Relaxed structures: GaAlO3

In GaAlO3, every O atom was replaced by S or Se. Each began in the structure of GaAlO3, and the atoms and the lattice relaxed within its symmetry.

GaAlS3 (Cm), relaxed in PBEsol (VASP):
{"group": "Cm", "cell": {"a": 15.362, "b": 3.605, "c": 6.963, "beta": 102.68}, "sites": [["Al", "2a", 0.339, 0, 0.6903], ["Al", "2a", 0.4111, 0.5, 0.2035], ["Ga", "2a", 0.086, 0, 0.8112], ["Ga", "2a", 0.1597, 0.5, 0.3244], ["S", "2a", 0.1741, 0, 0.573], ["S", "2a", 0.1805, 0, 0.1108], ["S", "2a", 0.3223, 0.5, 0.8986], ["S", "2a", 0.3305, 0.5, 0.4449], ["S", "2a", 0.4983, 0, 0.2236], ["S", "2a", 0.4985, 0, 0.7197]]}

GaAlSe3 (Cm), relaxed in PBEsol (VASP):
{"group": "Cm", "cell": {"a": 16.228, "b": 3.794, "c": 7.362, "beta": 102.67}, "sites": [["Al", "2a", 0.0882, 0, 0.7921], ["Al", "2a", 0.159, 0.5, 0.3022], ["Ga", "2a", 0.3425, 0, 0.668], ["Ga", "2a", 0.4149, 0.5, 0.1812], ["Se", "2a", 0.0009, 0.5, 0.804], ["Se", "2a", 0.0013, 0.5, 0.3021], ["Se", "2a", 0.1685, 0, 0.5502], ["Se", "2a", 0.1819, 0, 0.0959], ["Se", "2a", 0.3175, 0.5, 0.883], ["Se", "2a", 0.3254, 0.5, 0.4213]]}
